Relaxed structures: AlBO3

The amount of P in AlBO3 was varied, by putting it in place of one O atom in cells of 40 and 10 atoms. In each cell the atoms and the lattice relaxed.

AlBO3 (R-3c), relaxed in r2SCAN (VASP):
{"group": "R-3c", "cell": {"a": 4.465, "c": 13.73}, "sites": [["Al", "6b", 0, 0, 0], ["B", "6a", 0, 0, 0.25], ["O", "18e", 0, 0.309, 0.25]]}

P substituting for O in AlBO3 (R-3c), 4.17% P, spin-polarized, relaxed in r2SCAN (VASP):
40
Lattice="4.5484 2.533 -4.6163 4.5484 -2.533 4.6163 0 -5.3181 -4.7575" pbc="T T T"
Al 2.269 -4.049 -7.05
Al 6.819 -4.054 -7.003
O 5.249 -3.89 -5.877
O 3.169 -2.718 -5.878
B 4.556 -2.695 -5.899
O 5.278 -1.517 -5.892
Al 0.049 -5.315 -4.731
Al 4.458 -5.203 -4.586
O 1.552 -5.201 -3.564
B 2.192 -3.989 -3.568
O 3.588 -3.989 -3.568
B 6.855 -3.989 -3.568
O 8.242 -3.989 -3.568
O 1.552 -2.777 -3.572
O 6.128 -2.813 -3.625
O 3.798 -1.28 -3.624
O 6.128 -5.164 -3.511
B 4.515 -0.084 -3.519
O 5.91 -0.072 -3.497
O 3.834 1.128 -3.466
Al 4.458 -2.774 -2.55
Al 0.049 -2.662 -2.406
O 3.169 -5.259 -1.258
O 5.249 -4.087 -1.259
O 5.278 -6.46 -1.244
B 4.556 -5.282 -1.237
O 2.898 -2.555 -1.233
O 7.706 -2.571 -1.225
O 0.869 -1.33 -1.189
B 2.246 -1.33 -1.189
P 5.343 -1.33 -1.189
B 7.128 -1.33 -1.189
O 7.706 -0.088 -1.154
O 2.898 -0.104 -1.145
Al 2.269 -3.928 -0.086
Al 6.819 -3.923 -0.133
O 3.834 -3.787 1.087
B 4.515 -2.575 1.141
O 5.91 -2.587 1.119
O 3.798 -1.379 1.245

P substituting for O in AlBO3 (R-3c), 4.17% P, spin-polarized, relaxed in PBE (VASP):
40
Lattice="4.5924 2.5533 -4.672 4.5924 -2.5533 4.672 0 -5.366 -4.8179" pbc="T T T"
Al 2.291 -4.087 -7.138
Al 6.887 -4.093 -7.087
O 5.3 -3.923 -5.953
B 4.601 -2.722 -5.973
O 5.326 -1.536 -5.966
O 3.206 -2.744 -5.95
Al 0.05 -5.363 -4.791
Al 4.504 -5.253 -4.642
O 6.193 -2.842 -3.671
O 3.834 -1.288 -3.669
O 1.572 -5.243 -3.612
O 6.193 -5.207 -3.555
B 2.216 -4.025 -3.613
O 3.622 -4.025 -3.613
B 6.923 -4.025 -3.613
O 8.318 -4.025 -3.613
O 1.572 -2.806 -3.615
B 4.556 -0.087 -3.554
O 5.96 -0.077 -3.532
O 3.874 1.133 -3.505
Al 4.504 -2.796 -2.584
Al 0.05 -2.686 -2.436
O 5.326 -6.513 -1.261
O 3.206 -5.305 -1.277
B 4.601 -5.327 -1.254
O 5.3 -4.126 -1.274
O 2.919 -2.574 -1.242
O 7.778 -2.588 -1.246
O 0.879 -1.342 -1.204
B 2.264 -1.342 -1.204
P 5.393 -1.342 -1.204
B 7.193 -1.342 -1.204
O 2.919 -0.109 -1.167
O 7.778 -0.095 -1.163
Al 2.291 -3.962 -0.089
Al 6.887 -3.956 -0.14
O 3.874 -3.816 1.096
B 4.556 -2.596 1.145
O 5.96 -2.606 1.123
O 3.834 -1.395 1.26

P substituting for O in AlBO3 (R-3c), 16.7% P, relaxed in r2SCAN (VASP):
10
Lattice="-4.8289 0 0 -2.4144 4.0917 0.2372 2.4144 -1.644 -4.8485" pbc="T T T"
Al -2.482 -1.514 -4.761
O -3.513 -0.21 -3.577
B -0.139 -0.21 -3.577
O -0.835 0.992 -3.503
O -3.25 2.679 -3.414
Al -2.482 1.094 -2.393
O -1.52 -0.177 -1.203
O -3.935 1.401 -1.103
B -4.497 2.658 -1.034
P -1.49 2.658 -1.034

P substituting for O in AlBO3 (R-3c), 16.7% P, relaxed in PBE (VASP):
10
Lattice="-4.8756 0 0 -2.4378 4.1197 0.2478 2.4378 -1.6645 -4.9047" pbc="T T T"
Al -2.504 -1.536 -4.818
O -3.551 -0.218 -3.617
B -0.138 -0.218 -3.617
O -0.837 0.99 -3.536
O -3.275 2.693 -3.45
Al -2.504 1.099 -2.415
O -1.539 -0.186 -1.218
O -3.977 1.413 -1.11
B -4.546 2.674 -1.04
P -1.507 2.674 -1.04

P substituting for O in AlBO3 (R-3c), 16.7% P, relaxed in LDA (GPAW):
10
Lattice="-4.8084 0 0 -2.4042 4.0687 0.2462 2.4042 -1.6492 -4.7828" pbc="T T T"
Al -2.475 -1.515 -4.693
O -3.501 -0.22 -3.526
B -0.139 -0.22 -3.526
O -0.832 0.976 -3.451
O -3.236 2.653 -3.354
Al -2.475 1.075 -2.358
O -1.511 -0.178 -1.187
O -3.915 1.388 -1.081
B -4.473 2.639 -1.011
P -1.484 2.639 -1.011
